Crystal record: Li4Mn5Sn3O16 (Cm)

The starting structure is Materials Project mp-771907.

Method
VASP relaxed the atoms and the lattice in PBE+U, with PBE PAW potentials (Li_sv, O, Mn_pv, Sn_d), a 520 eV cutoff, Gaussian smearing of 0.05 eV, U = 3.9 eV on Mn d and 4×4×2 k-points along the computed cell's own vectors. r2SCAN was run once at that geometry, with no U, from the same starting spins. The spins are collinear and spin–orbit coupling is left out, so no moment has an orbital part. An atom's moment is the part within a sphere round it, so the atoms' moments needn't add up to the cell's. In a test, such moments on V to Ni lay typically 0.2 to 0.4 μB from measured ordered moments. In a test, a search of spin orders like the one below ended with antiparallel spins for three in four known antiferromagnets, and with parallel ones for seven in eight ferromagnets.

Computing times, on virtual CPUs of a shared Intel Xeon server
Method | k-points | Work | Runs | Total CPU time
PBE+U (VASP) | 4×4×2 | 1 cell of 28 atoms, relaxed | 4 | 2.7 h
r2SCAN (VASP) | 4×4×2 | 1 cell of 28 atoms, fixed geometry | 1 | 74 min
A total includes any relaxation, mostly from another method's geometry, and further runs for band edges, spin states, other properties or references, whose cells and meshes can differ.

The PBE+U formation energy is against the pure elements, each relaxed by the same method but with no U on Mn. It includes the fitted corrections of Wang et al. (2021) that the Materials Project uses: −0.687 eV for each O and −1.668 eV for each Mn. In a test on known compounds, such values lay typically 0.05 eV per atom from measured enthalpies, and over 0.18 in one case of ten. It doesn't show whether the crystal is stable against other compounds.

Structure
The crystal is monoclinic (Cm). Its 28-atom cell in extended XYZ format, in Å:
28
Lattice="5.264 -3.0531 0.0236 5.264 3.0531 0.0236 -0.0661 0 9.927" pbc="T T T"
Li 3.41 0 1.221
Li 0.177 0 0.051
Li 0.106 0 4.946
Li 6.895 0 6.083
O 4.491 -1.609 3.957
O 5.028 0 6.602
O 3.32 0 8.927
O 0.026 0 6.754
O 0.087 0 1.864
O 4.491 1.609 3.957
O 2.571 -1.351 6.634
O 2.571 1.351 6.634
O 8.848 0 9.035
O 1.656 0 3.849
O 7.706 -1.408 1.726
O 7.706 1.408 1.726
O 6.874 0 3.923
O 6.092 -1.649 8.891
O 5.41 0 1.763
O 6.092 1.649 8.891
Mn 3.447 0 4.99
Mn 1.694 0 7.772
Mn 6.961 0 0.109
Mn 6.119 -1.505 2.853
Mn 6.119 1.505 2.853
Sn 4.29 -1.513 7.811
Sn 4.29 1.513 7.811
Sn 8.724 0 2.872

Spin moments in μB, in the same order of atoms:
PBE+U: 0.00 0.00 0.00 0.00 −0.03 0.02 −0.05 −0.04 −0.10 −0.03 −0.04 −0.04 0.02 −0.14 −0.03 −0.03 −0.11 −0.04 −0.10 −0.04 4.53 3.34 4.56 3.39 3.39 0.02 0.02 0.04
r2SCAN: 0.00 0.00 0.00 0.00 0.02 0.03 −0.02 −0.02 −0.05 0.02 0.01 0.01 0.04 −0.06 0.02 0.02 −0.05 −0.01 0.00 −0.01 4.39 3.16 4.43 3.18 3.18 0.03 0.03 0.04

Results
Property | Method and value
Net spin moment of the 28-atom cell | PBE+U gives 19.00 μB, r2SCAN gives 19.00 μB
Formation energy | PBE+U gives −2.075 eV/atom
Volume | PBE+U gives 11.40 Å³ per atom

In PBE+U the state given has parallel spins, and a gap at the computed k-points. Its spins started with sizes of 5 μB on Mn. The crystal was first relaxed from a start with parallel spins, and two other patterns of signs were then tried at that geometry. The first state is the one given. The nearest other had antiparallel spins that don't cancel, with a net moment of 7.00 μB for this cell, and lay 54 meV per atom of Mn above it. An order that wasn't tried may lie lower. The relaxation kept the symmetry of the atoms and their starting spins. Any distortions of under 0.02 Å were then averaged out.